Relaxed structures: SnGe2SeTe2

In SnGe2SeTe2, one Se atom in 4 was replaced by Cl, Br or Sb. All runs used one cell of 24 atoms, in which the atoms and the lattice relaxed.

Cl substituting for Se in SnGe2SeTe2 (P3m1), 1 in 4, relaxed in PBE (VASP):
{"group": "P3m1", "cell": {"a": 8.503, "c": 10.998}, "sites": [["Cl", "1a", 0, 0, 0.1554], ["Ge", "1a", 0, 0, 0.6749], ["Ge", "1c", "2/3", "1/3", 0.3456], ["Ge", "3d", 0.0063, 0.5032, 0.6769], ["Ge", "3d", 0.1677, 0.3354, 0.3486], ["Se", "3d", 0.5013, 0.0027, 0.1603], ["Sn", "1b", "1/3", "2/3", 0.0279], ["Sn", "3d", 0.35, 0.175, 0.0227], ["Te", "1b", "1/3", "2/3", 0.4843], ["Te", "1c", "2/3", "1/3", 0.8146], ["Te", "3d", 0.1667, 0.3333, 0.8098], ["Te", "3d", 0.3334, 0.1667, 0.4809]]}

Br substituting for Se in SnGe2SeTe2 (P3m1), 1 in 4, relaxed in PBE (VASP):
{"group": "P3m1", "cell": {"a": 8.521, "c": 11.048}, "sites": [["Br", "1a", 0, 0, 0.1627], ["Ge", "1a", 0, 0, 0.6755], ["Ge", "1c", "2/3", "1/3", 0.3458], ["Ge", "3d", 0.008, 0.504, 0.6765], ["Ge", "3d", 0.1681, 0.3361, 0.3511], ["Se", "3d", 0.5015, 0.003, 0.159], ["Sn", "1b", "1/3", "2/3", 0.028], ["Sn", "3d", 0.3559, 0.178, 0.0201], ["Te", "1b", "1/3", "2/3", 0.4865], ["Te", "1c", "2/3", "1/3", 0.8106], ["Te", "3d", 0.1666, 0.3333, 0.8093], ["Te", "3d", 0.3341, 0.167, 0.481]]}

Sb substituting for Se in SnGe2SeTe2 (P3m1), 1 in 4, relaxed in PBE (VASP):
{"group": "P3m1", "cell": {"a": 8.425, "c": 11.138}, "sites": [["Ge", "1a", 0, 0, 0.6774], ["Ge", "1c", "2/3", "1/3", 0.3449], ["Ge", "3d", 0.0025, 0.5012, 0.6724], ["Ge", "3d", 0.1651, 0.3301, 0.346], ["Sb", "1a", 0, 0, 0.174], ["Se", "3d", 0.5005, 0.0011, 0.1607], ["Sn", "1b", "1/3", "2/3", 0.029], ["Sn", "3d", 0.3381, 0.1691, 0.0276], ["Te", "1b", "1/3", "2/3", 0.4858], ["Te", "1c", "2/3", "1/3", 0.8048], ["Te", "3d", 0.1673, 0.3347, 0.8085], ["Te", "3d", 0.3334, 0.1667, 0.4796]]}
